V4NbCN4 (R3m)

V4NbCN4 was derived from Ti4NbCN4 (R3m; itself made from TiN by substitution) by replacing Ti by V.

Method
We optimised the atoms and lattice with plane-wave r2SCAN in VASP, keeping the symmetry. For comparison we relaxed it with PBEsol (VASP) and the machine-learned potential MACE-MPA-0.

Computing times, on virtual CPUs of a shared AMD EPYC server
Method | k-points | One run
r2SCAN (VASP) | 12×12×12 | 3.3 min on 12 CPUs
PBEsol (VASP) | 12×12×12 | 2.7 min on 8 CPUs
MACE-MPA-0 | n/a | under 1 s on 1 CPU
One run is the wall time to compute the 10-atom cell from scratch, at fixed geometry with those k-points, plus any analysis of its bands, orbitals and charges, which differs between methods.

A machine-learned potential finds that this structure, once disturbed, distorts and gains at least 9 meV per atom. The formation energy's elemental references include diamond-cubic C. The density of states is a broadened average over interpolated bands, and can be 20% or more from the value at the Fermi level itself.

Properties
Method | Formation energy (eV/atom) | Volume per atom (Å³) | Bulk modulus (GPa) | Density of states at E_F (states/eV per atom)
r2SCAN | −1.048 | 9.16 | n/a | 0.64
PBEsol | −1.053 | 8.96 | n/a | 0.65
MACE-MPA-0 | −0.896 | 9.12 | 294 | n/a

It has no band gap in r2SCAN, and the states at the Fermi level are mainly V d. The tight-binding model GFN1-xTB disagrees on the volume per atom, giving 8.09 Å³.

Stability
At 0 K, MACE-MPA-0 finds it unstable, with imaginary vibration in a supercell of 40 atoms (down to 92i cm⁻¹).

Structure
The crystal is trigonal (R3m). Its primitive cell in extended XYZ format, in Å:
10
Lattice="-2.9505 0 0 1.4752 -2.5552 0 1.4752 0.8517 12.144" pbc="T T T"
C 0 -1.703 1.129
N 0 0 10.886
N 0 -1.703 8.574
N 1.475 -0.852 6.266
N 0 0 3.512
V 0 0 0.021
V 1.475 -0.852 9.675
V 0 0 7.465
V -1.475 -0.852 2.235
Nb 0 -1.703 4.884